Relaxed structures: TiV3O8

Biaxial strain was applied to TiV3O8 in the (001) plane. Positive strain is tensile. Indices refer to the conventional cell of the ordered crystal (P2/m). On the tetragonal axes of the simpler crystal in which Ti and V aren't told apart, (001) is of the type {100}. The atoms and the rest of the lattice relaxed, so that the only stress is the imposed one.

TiV3O8 (P2/m), -0.75% biaxial strain in the (001) plane, spin-polarized, relaxed in PBEsol (VASP):
{"group": "P2/m", "cell": {"a": 4.519, "b": 2.822, "c": 9.21, "beta": 90.32}, "sites": [["O", "2m", 0.2906, 0, 0.849], ["O", "2m", 0.3046, 0, 0.3434], ["O", "2n", 0.2033, 0.5, 0.5995], ["O", "2n", 0.2097, 0.5, 0.0972], ["Ti", "1c", 0, 0, 0.5], ["V", "1a", 0, 0, 0], ["V", "2n", 0.4977, 0.5, 0.2452]]}

TiV3O8 (P2/m), -1.5% biaxial strain in the (001) plane, spin-polarized, relaxed in PBEsol (VASP):
{"group": "P2/m", "cell": {"a": 4.485, "b": 2.801, "c": 9.29, "beta": 90.32}, "sites": [["O", "2m", 0.2855, 0, 0.8472], ["O", "2m", 0.2995, 0, 0.3414], ["O", "2n", 0.2081, 0.5, 0.5978], ["O", "2n", 0.2145, 0.5, 0.0954], ["Ti", "1c", 0, 0, 0.5], ["V", "1a", 0, 0, 0], ["V", "2n", 0.4978, 0.5, 0.2452]]}

TiV3O8 (P2/m), -2.25% biaxial strain in the (001) plane, spin-polarized, relaxed in PBEsol (VASP):
{"group": "P2/m", "cell": {"a": 4.45, "b": 2.779, "c": 9.366, "beta": 90.32}, "sites": [["O", "2m", 0.2807, 0, 0.8456], ["O", "2m", 0.2943, 0, 0.3396], ["O", "2n", 0.2131, 0.5, 0.5961], ["O", "2n", 0.2192, 0.5, 0.0938], ["Ti", "1c", 0, 0, 0.5], ["V", "1a", 0, 0, 0], ["V", "2n", 0.4979, 0.5, 0.2451]]}

TiV3O8 (P2/m), -2.25% biaxial strain in the (001) plane, other dimensions held, spin-polarized, relaxed in PBEsol (VASP):
{"group": "P2/m", "cell": {"a": 4.45, "b": 2.779, "c": 9.126, "beta": 90.32}, "sites": [["O", "2m", 0.2826, 0, 0.8465], ["O", "2m", 0.2955, 0, 0.3414], ["O", "2n", 0.2122, 0.5, 0.5972], ["O", "2n", 0.2172, 0.5, 0.0948], ["Ti", "1c", 0, 0, 0.5], ["V", "1a", 0, 0, 0], ["V", "2n", 0.4985, 0.5, 0.2458]]}
